Relaxed structures: SiO2

Biaxial strain was applied to SiO2 in the (100) plane. Positive strain is tensile. The atoms and the rest of the lattice relaxed, so that the only stress is the imposed one.

SiO2 (P212121), relaxed in PBE (Quantum ESPRESSO):
{"group": "P2_12_12_1", "cell": {"a": 7.098, "b": 7.188, "c": 7.189}, "sites": [["O", "4a", 0.074, 0.1753, 0.6693], ["O", "4a", 0.0769, 0.6779, 0.1659], ["O", "4a", 0.1737, 0.9187, 0.426], ["O", "4a", 0.1755, 0.4166, 0.9272], ["Si", "4a", 0.0012, 0.5442, 0.9995], ["Si", "4a", 0.2498, 0.2489, 0.7942]]}

SiO2 (P212121), -1.5% biaxial strain in the (100) plane, relaxed in PBE (Quantum ESPRESSO):
{"group": "P2_12_12_1", "cell": {"a": 7.071, "b": 7.079, "c": 7.08}, "sites": [["O", "4a", 0.0693, 0.183, 0.6741], ["O", "4a", 0.0714, 0.685, 0.1716], ["O", "4a", 0.1791, 0.9237, 0.4336], ["O", "4a", 0.1803, 0.4221, 0.9344], ["Si", "4a", 0.0009, 0.5502, 0.9996], ["Si", "4a", 0.2498, 0.2491, 0.8002]]}

SiO2 (P212121), -0.75% biaxial strain in the (100) plane, relaxed in PBE (Quantum ESPRESSO):
{"group": "P2_12_12_1", "cell": {"a": 7.08, "b": 7.133, "c": 7.134}, "sites": [["O", "4a", 0.0716, 0.1795, 0.6717], ["O", "4a", 0.0737, 0.6815, 0.1691], ["O", "4a", 0.1767, 0.9212, 0.4301], ["O", "4a", 0.1781, 0.4197, 0.9309], ["Si", "4a", 0.0009, 0.5474, 0.9996], ["Si", "4a", 0.2498, 0.2492, 0.7974]]}

SiO2 (P212121), +0.75% biaxial strain in the (100) plane, relaxed in PBE (Quantum ESPRESSO):
{"group": "P2_12_12_1", "cell": {"a": 7.109, "b": 7.241, "c": 7.242}, "sites": [["O", "4a", 0.0768, 0.1717, 0.6665], ["O", "4a", 0.0794, 0.6741, 0.1634], ["O", "4a", 0.1711, 0.9159, 0.4223], ["O", "4a", 0.1728, 0.4141, 0.9234], ["Si", "4a", 0.0011, 0.5413, 0.9996], ["Si", "4a", 0.2498, 0.249, 0.7913]]}

SiO2 (P212121), +1.5% biaxial strain in the (100) plane, relaxed in PBE (Quantum ESPRESSO):
{"group": "P2_12_12_1", "cell": {"a": 7.124, "b": 7.295, "c": 7.296}, "sites": [["O", "4a", 0.0802, 0.168, 0.6632], ["O", "4a", 0.0822, 0.6698, 0.1609], ["O", "4a", 0.1681, 0.9128, 0.4184], ["O", "4a", 0.1695, 0.4113, 0.9194], ["Si", "4a", 0.0008, 0.538, 0.9997], ["Si", "4a", 0.2498, 0.2492, 0.788]]}

SiO2 (P212121), +1.5% biaxial strain in the (100) plane, other dimensions held, relaxed in PBE (Quantum ESPRESSO):
{"group": "P2_12_12_1", "cell": {"a": 7.096, "b": 7.295, "c": 7.296}, "sites": [["O", "4a", 0.0791, 0.1687, 0.6639], ["O", "4a", 0.0813, 0.6707, 0.1613], ["O", "4a", 0.169, 0.9134, 0.4192], ["O", "4a", 0.1705, 0.4118, 0.9202], ["Si", "4a", 0.0009, 0.5388, 0.9996], ["Si", "4a", 0.2498, 0.2492, 0.7887]]}
